Crystal record: Lu2InAl2As (Amm2)

The starting structure is that of YAlGe (Cmcm), with Y replaced by Lu and Ge replaced by equal parts of In and As in one ordered arrangement.

Structure relaxed by PBE in the program GPAW.

Computing times, on virtual CPUs of a shared server
Method | k-points | One run
PBE (GPAW) | 7×10×10 | 3 min on 4 CPUs
One run is the wall time to compute the 6-atom cell from scratch, at fixed geometry with those k-points, plus any analysis of its bands, orbitals and charges, which differs between methods.

The density of states is a broadened average over interpolated bands, and can be 20% or more from the value at the Fermi level itself.

Orthorhombic, Amm2 (No. 38), with a = 5.821 Å, b = 4.212 Å, c = 10.421 Å
Al 4c (0.245, 0, 0.9994)
As 2a (0, 0, 0.3823)
In 2b (1/2, 0, 0.6135)
Lu 2a (0, 0, 0.6863), 2b (1/2, 0, 0.3189)

At 0 K, PBE finds no imaginary vibration at the zone centre.

Property | PBE
Formation energy (eV/atom) | −0.477
Volume per atom (Å³) | 21.29
Bulk modulus (GPa) | 72
Density of states at E_F (states/eV per atom) | 0.30
Shear modulus (GPa) | 36
Highest phonon at Γ (cm⁻¹) | 280

It has no band gap in PBE. The machine-learned potential SevenNet-l3i5 has no result, as it relaxes the parent to another structure.